Tetragonal Sc2Fe2In from first principles

The starting structure is that of Zr2Co2In (P4/mbm), with Co replaced by Fe, and Zr replaced by Sc.

VASP relaxed the atoms and the lattice in PBE, with PBE PAW potentials (Sc_sv, Fe_pv, In_d), a 520 eV cutoff, Gaussian smearing of 0.1 eV and 4×4×7 k-points along the computed cell's own vectors. The spins are collinear and spin–orbit coupling is left out, so no moment has an orbital part. An atom's moment is the part within a sphere round it, so the atoms' moments needn't add up to the cell's. In a test, such moments on V to Ni lay typically 0.2 to 0.4 μB from measured ordered moments. In a test, a search of spin orders like the one below ended with antiparallel spins for three in four known antiferromagnets, and with parallel ones for seven in eight ferromagnets.

Computing times, on virtual CPUs of a shared Intel Xeon server
Method | k-points | Work | Runs | Total CPU time
PBE (VASP) | 4×4×7 | 1 cell of 10 atoms, relaxed | 7 | 7.1 h
A total includes any relaxation, mostly from another method's geometry, and further runs for band edges, spin states, other properties or references, whose cells and meshes can differ.

The PBE formation energy is against the pure elements, each relaxed by the same method, and has no fitted corrections. In a test on known compounds, such values lay typically 0.05 eV per atom from measured enthalpies, and over 0.18 in one case of ten. It doesn't show whether the crystal is stable against other compounds.

Property | Method and value
Net spin moment of the 10-atom cell | PBE gives 6.57 μB
Formation energy | PBE gives −0.180 eV/atom
Volume | PBE gives 18.03 Å³ per atom

In PBE the state given has parallel spins, and no gap or one of under 0.1 eV. Its spins started with sizes of 3 μB on Fe. The crystal was first relaxed from a start with parallel spins, and two other patterns of signs were then tried at that geometry. The first state is the one given. The nearest other had antiparallel spins that cancel, and lay 39 meV per atom of Fe above it. An order that wasn't tried may lie lower. The relaxation kept the symmetry of the atoms and their starting spins. Any distortions of under 0.02 Å were then averaged out.

The crystal is tetragonal (P4/mbm). Its 10-atom cell in POSCAR format:
Sc2Fe2In
1.0
6.9699 0 0
0 6.9699 0
0 0 3.7105
Sc Fe In
4 4 2
Direct
0.6747 0.1747 0.5
0.1747 0.3253 0.5
0.8253 0.6747 0.5
0.3253 0.8253 0.5
0.3874 0.1126 0
0.1126 0.6126 0
0.6126 0.8874 0
0.8874 0.3874 0
0 0 0
0.5 0.5 0

Spin moments in μB, in the same order of atoms:
PBE: −0.24 −0.24 −0.24 −0.24 2.00 2.00 2.00 2.00 −0.03 −0.03